Computed properties of Sc6TeSe4 (C2/m)

This crystal was derived from Sc6S5 (C2/m) by replacing 20% of the S by Te in an ordered pattern, then replacing S by Se.

The geometry is from r2SCAN (our DFT code, 500 eV cutoff) under symmetry constraints. Values from the hybrid HSE06 (our DFT code), PBEsol (our DFT code) and the machine-learned potential MACE-MPA-0 follow a separate relaxation.

Computing times, on virtual CPUs of a shared AMD EPYC server
Method | k-points | One run
r2SCAN (our DFT code) | 6×6×5 | 82 s on 1 CPU
r2SCAN (VASP) | 6×6×5 | not given
PBEsol (our DFT code) | 6×6×5 | 57 s on 1 CPU
r2SCAN+rVV10 (our DFT code) | 6×6×5 | 67 s on 1 CPU
HSE06 (our DFT code) | 6×6×5 | 57 s on 8 CPUs
HISS (our DFT code) | 6×6×5 | 56 s on 8 CPUs
MACE-MPA-0 | n/a | under 1 s on 1 CPU
One run is the wall time to compute the 11-atom cell from scratch, at fixed geometry with those k-points, plus any analysis of its bands, orbitals and charges, which differs between methods.

HSE06 tends to make a metal's bands too wide and its moments too large, so a GGA is often nearer to measurement. The density of states is a broadened average over interpolated bands, and can be 20% or more from the value at the Fermi level itself.

data_Sc6TeSe4
_symmetry_space_group_name_H-M 'C2/m'
_symmetry_Int_Tables_number 12
_cell_length_a 6.546
_cell_length_b 11.945
_cell_length_c 6.569
_cell_angle_alpha 90
_cell_angle_beta 109.18
_cell_angle_gamma 90
loop_
_atom_site_label
_atom_site_fract_x
_atom_site_fract_y
_atom_site_fract_z
Te1 0 0 0
Se1 0 0.3364 0
Se2 0 0.1546 0.5
Sc1 0.6905 0 0.3021
Sc2 0.2597 0.1793 0.2622

At 0 K, PBEsol finds no imaginary vibration at the zone centre.

Formation energy (eV/atom): r2SCAN gives −1.525, HSE06 gives −1.483, PBEsol gives −1.402, MACE-MPA-0 gives −1.329
Volume per atom (Å³): r2SCAN gives 22.05, HSE06 gives 21.78, PBEsol gives 21.36, MACE-MPA-0 gives 22.13
Bulk modulus (GPa): PBEsol gives 77, MACE-MPA-0 gives 69
Density of states within 0.4 eV of E_F (states/eV per atom): r2SCAN gives 0.63, HSE06 gives 0.43, PBEsol gives 0.64
Shear modulus (GPa): PBEsol gives 38, MACE-MPA-0 gives 38
Debye temperature from elasticity (K): PBEsol gives 328, MACE-MPA-0 gives 331
Highest phonon at Γ (cm⁻¹): PBEsol gives 280, MACE-MPA-0 gives 236

It has no band gap in r2SCAN, and the states at the Fermi level are mainly Sc d. It has none in HSE06 or HISS either.